Relaxed structures: Sr2MoWO6

In Sr2MoWO6, every Mo atom was replaced by C, V or Cr. Each began in the structure of Sr2MoWO6, and the atoms and the lattice relaxed within its symmetry.

Sr2MoWO6 (P-1), relaxed in PBEsol (our DFT code):
{"group": "P-1", "cell": {"a": 5.596, "b": 5.596, "c": 5.597, "alpha": 90.11, "beta": 119.92, "gamma": 119.92}, "sites": [["Mo", "1f", 0.5, 0, 0.5], ["O", "2i", 0.005, 0.2517, 0.757], ["O", "2i", 0.4948, 0.7483, 0.7533], ["O", "2i", 0.4965, 0.2539, 0.7473], ["Sr", "2i", 0.0001, 0.75, 0.7501], ["W", "1e", 0.5, 0.5, 0]]}

Sr2MoWO6 (P-1), relaxed in vdW-DF3-opt1 (Quantum ESPRESSO):
{"group": "P-1", "cell": {"a": 5.615, "b": 5.615, "c": 5.616, "alpha": 119.92, "beta": 90.11, "gamma": 119.92}, "sites": [["Mo", "1g", 0, 0.5, 0.5], ["O", "2i", 0.2511, 0.5062, 0.247], ["O", "2i", 0.2512, 0.0043, 0.7576], ["O", "2i", 0.2538, 0.4957, 0.7459], ["Sr", "2i", 0.25, 0, 0.2499], ["W", "1e", 0.5, 0.5, 0]]}

Sr2MoWO6 (P-1), relaxed in HSE06 (our DFT code):
{"group": "P-1", "cell": {"a": 5.598, "b": 5.6, "c": 5.6, "alpha": 90.44, "beta": 119.73, "gamma": 119.73}, "sites": [["Mo", "1f", 0.5, 0, 0.5], ["O", "2i", 0.0092, 0.2543, 0.7573], ["O", "2i", 0.4972, 0.7462, 0.7552], ["O", "2i", 0.4981, 0.2536, 0.7498], ["Sr", "2i", 0.0002, 0.75, 0.7502], ["W", "1e", 0.5, 0.5, 0]]}

Sr2WCO6 (P-1), unstable to distortion according to a learned potential, relaxed in vdW-DF3-opt1 (Quantum ESPRESSO):
{"group": "P-1", "cell": {"a": 5.486, "b": 5.487, "c": 5.565, "alpha": 119.49, "beta": 119.53, "gamma": 90.02}, "sites": [["C", "1b", 0, 0, 0.5], ["O", "2i", 0.2114, 0.3014, 0.5012], ["O", "2i", 0.257, 0.258, 0.0162], ["O", "2i", 0.3012, 0.7894, 0.5006], ["Sr", "2i", 0.2499, 0.7501, 0], ["W", "1h", 0.5, 0.5, 0.5]]}

Sr2WCO6 (P-1), unstable to distortion according to a learned potential, relaxed in r2SCAN (our DFT code):
{"group": "P-1", "cell": {"a": 5.513, "b": 5.513, "c": 5.575, "alpha": 119.61, "beta": 119.62, "gamma": 90.0}, "sites": [["C", "1f", 0.5, 0, 0.5], ["O", "2i", 0.2026, 0.7823, 0.5001], ["O", "2i", 0.2401, 0.7408, 0.9812], ["O", "2i", 0.2826, 0.2978, 0.5007], ["Sr", "2i", 0.25, 0.2499, 0.0001], ["W", "1g", 0, 0.5, 0.5]]}

Sr2WCO6 (P-1), unstable to distortion according to a learned potential, relaxed in HSE06 (our DFT code):
{"group": "P-1", "cell": {"a": 5.503, "b": 5.504, "c": 5.553, "alpha": 119.69, "beta": 119.68, "gamma": 90.0}, "sites": [["C", "1f", 0.5, 0, 0.5], ["O", "2i", 0.2051, 0.779, 0.4994], ["O", "2i", 0.24, 0.7423, 0.982], ["O", "2i", 0.2804, 0.2956, 0.502], ["Sr", "2i", 0.25, 0.2498, 0], ["W", "1g", 0, 0.5, 0.5]]}

Sr2WCO6 (P-1), unstable to distortion according to a learned potential, relaxed in HISS (our DFT code):
{"group": "P-1", "cell": {"a": 5.482, "b": 5.484, "c": 5.526, "alpha": 60.27, "beta": 60.28, "gamma": 90.0}, "sites": [["C", "1f", 0.5, 0, 0.5], ["O", "2i", 0.2081, 0.7758, 0.5007], ["O", "2i", 0.2403, 0.7424, 0.0178], ["O", "2i", 0.2773, 0.2926, 0.4981], ["Sr", "2i", 0.2501, 0.2497, 0.9999], ["W", "1g", 0, 0.5, 0.5]]}

Sr2VWO6 (Fm-3m), spin-polarized, not the ground state, unstable to distortion according to a learned potential, relaxed in PBEsol (our DFT code):
{"group": "Fm-3m", "cell": {"a": 7.789}, "sites": [["O", "24e", 0, 0, 0.2509], ["Sr", "8c", 0.25, 0.25, 0.25], ["V", "4b", 0, 0, 0.5], ["W", "4a", 0, 0, 0]]}

Sr2VWO6 (Fm-3m), spin-polarized, not the ground state, unstable to distortion according to a learned potential, relaxed in r2SCAN (our DFT code) (doubtful):
{"group": "Fm-3m", "cell": {"a": 7.901}, "sites": [["O", "24e", 0, 0, 0.2447], ["Sr", "8c", 0.25, 0.25, 0.25], ["V", "4b", 0, 0, 0.5], ["W", "4a", 0, 0, 0]]}

Sr2VWO6 (Fm-3m), spin-polarized, not the ground state, unstable to distortion according to a learned potential, relaxed in HSE06 (our DFT code) (doubtful):
{"group": "Fm-3m", "cell": {"a": 7.934}, "sites": [["O", "24e", 0, 0, 0.2592], ["Sr", "8c", 0.25, 0.25, 0.25], ["V", "4a", 0, 0, 0], ["W", "4b", 0, 0, 0.5]]}

Sr2CrWO6 (I4/m), spin-polarized, relaxed in PBEsol (our DFT code):
{"group": "I4/m", "cell": {"a": 5.498, "c": 7.772}, "sites": [["Cr", "2a", 0, 0, 0], ["O", "4e", 0, 0, 0.2501], ["O", "8h", 0.2481, 0.2517, 0.5], ["Sr", "4d", 0, 0.5, 0.25], ["W", "2b", 0, 0, 0.5]]}

Sr2CrWO6 (I4/m), spin-polarized, relaxed in r2SCAN (our DFT code):
{"group": "I4/m", "cell": {"a": 5.537, "c": 7.828}, "sites": [["Cr", "2a", 0, 0, 0], ["O", "4e", 0, 0, 0.2512], ["O", "8h", 0.2457, 0.252, 0.5], ["Sr", "4d", 0, 0.5, 0.25], ["W", "2b", 0, 0, 0.5]]}
